Computed properties of MgNb2O6 (P-421m)

MgNb2O6 was derived from MgNb2O6 (P42/mnm; itself made from MgTa2O6 by substitution) by rearranging the Mg and Nb atoms into a pattern of space group P-421m.

The geometry is from PBEsol (VASP, 520 eV cutoff) under symmetry constraints. Values from the machine-learned potential SevenNet-0 follow a separate relaxation.

Computing times, on virtual CPUs of a shared server
Method | k-points | One run
PBEsol (VASP) | 5×5×3 | 4.5 min on 1 CPU
SevenNet-0 | n/a | under 1 s on 1 CPU
One run is the wall time to compute the 18-atom cell from scratch, at fixed geometry with those k-points, plus any analysis of its bands, orbitals and charges, which differs between methods.

data_MgNb2O6
_symmetry_space_group_name_H-M 'P-421m'
_symmetry_Int_Tables_number 113
_cell_length_a 4.714
_cell_length_b 4.714
_cell_length_c 9.294
_cell_angle_alpha 90
_cell_angle_beta 90
_cell_angle_gamma 90
loop_
_atom_site_label
_atom_site_fract_x
_atom_site_fract_y
_atom_site_fract_z
O1 0.2022 0.7022 0.2336
O2 0.3019 0.1981 0.0784
O3 0.3017 0.1983 0.4046
Mg1 0 0.5 0.416
Nb1 0 0.5 0.0867
Nb2 0.5 0 0.2689

Mg has 6 O at 2.01 to 2.17 Å; Nb has 6 O at 1.83 to 2.21 Å.

Property | Method and value
Band gap (eV) | PBEsol gives 2.56
Formation energy (eV/atom) | PBEsol gives −2.818, SevenNet-0 gives −2.625
Volume per atom (Å³) | PBEsol gives 11.48, SevenNet-0 gives 12.07
Harmonic-mean hole mass (m_e) | PBEsol gives 2.20

In PBEsol the gap is indirect; the valence edge is mainly O p; the conduction edge is mainly Nb d.

At 0 K, SevenNet-0 finds it unstable, with imaginary vibration at the zone centre (down to 104i cm⁻¹). In PBEsol another ordering, of space group P42/mnm, lies 5 meV/atom lower.